Relaxed structures: Na3AgIn2

In Na3AgIn2, one In atom in 8 was replaced by Al, Ge or Pb. All runs used one cell of 24 atoms, in which the atoms and the lattice relaxed.

Al substituting for In in Na3AgIn2 (Fd-3m), 1 in 8, relaxed in PBEsol (Quantum ESPRESSO):
{"group": "R3m", "cell": {"a": 9.499, "c": 23.468}, "sites": [["Ag", "3a", 0, 0, 0.8748], ["Ag", "9b", 0.0086, 0.5043, 0.3723], ["Al", "3a", 0, 0, 0.677], ["In", "3a", 0, 0, 0.0808], ["In", "9b", 0.1106, 0.2211, 0.9719], ["In", "9b", 0.2218, 0.1109, 0.7781], ["Na", "9b", 0.0606, 0.5303, 0.9842], ["Na", "9b", 0.0693, 0.5347, 0.2353], ["Na", "9b", 0.1981, 0.3963, 0.0986], ["Na", "9b", 0.199, 0.3981, 0.8489]]}

Ge substituting for In in Na3AgIn2 (Fd-3m), 1 in 8, relaxed in PBEsol (Quantum ESPRESSO):
{"group": "R3m", "cell": {"a": 9.506, "c": 23.454}, "sites": [["Ag", "3a", 0, 0, 0.8748], ["Ag", "9b", 0.0051, 0.5026, 0.3732], ["Ge", "3a", 0, 0, 0.6729], ["In", "3a", 0, 0, 0.0811], ["In", "9b", 0.1107, 0.2213, 0.9717], ["In", "9b", 0.2199, 0.1099, 0.7775], ["Na", "9b", 0.0556, 0.5278, 0.9843], ["Na", "9b", 0.0708, 0.5354, 0.2357], ["Na", "9b", 0.1978, 0.3956, 0.099], ["Na", "9b", 0.1988, 0.3977, 0.849]]}

Pb substituting for In in Na3AgIn2 (Fd-3m), 1 in 8, relaxed in PBEsol (Quantum ESPRESSO):
{"group": "R3m", "cell": {"a": 9.621, "c": 23.498}, "sites": [["Ag", "3a", 0, 0, 0.1247], ["Ag", "9b", 0.0038, 0.5019, 0.6237], ["In", "3a", 0, 0, 0.9171], ["In", "9b", 0.1095, 0.2189, 0.2226], ["In", "9b", 0.2195, 0.1098, 0.0273], ["Na", "9b", 0.0616, 0.5308, 0.2338], ["Na", "9b", 0.0624, 0.5312, 0.4841], ["Na", "9b", 0.1954, 0.3908, 0.1], ["Na", "9b", 0.1988, 0.3977, 0.3492], ["Pb", "3a", 0, 0, 0.3361]]}
